Relaxed structures: Ge

In pure Ge, every Ge atom was replaced by C, Si or Sn. Each began in the structure of Ge, and the atoms and the lattice relaxed within its symmetry.

Ge (Fd-3m), relaxed in rVV10 (VASP):
{"group": "Fd-3m", "origin": 2, "cell": {"a": 5.844}, "sites": [["Ge", "8b", 0.125, 0.125, 0.625]]}

Ge (Fd-3m), relaxed in vdW-DF2 (SIESTA):
{"group": "Fd-3m", "origin": 2, "cell": {"a": 6.004}, "sites": [["Ge", "8b", 0.125, 0.125, 0.625]]}

C (Fd-3m), relaxed in vdW-DF2 (SIESTA):
{"group": "Fd-3m", "origin": 2, "cell": {"a": 3.654}, "sites": [["C", "8b", 0.125, 0.125, 0.625]]}

Si (Fd-3m), relaxed in vdW-DF2 (SIESTA):
{"group": "Fd-3m", "origin": 2, "cell": {"a": 5.585}, "sites": [["Si", "8b", 0.125, 0.125, 0.625]]}

Sn (Fd-3m), relaxed in rVV10 (VASP):
{"group": "Fd-3m", "origin": 2, "cell": {"a": 6.697}, "sites": [["Sn", "8b", 0.125, 0.125, 0.625]]}

Sn (Fd-3m), relaxed in vdW-DF2 (SIESTA):
{"group": "Fd-3m", "origin": 2, "cell": {"a": 6.931}, "sites": [["Sn", "8b", 0.125, 0.125, 0.625]]}
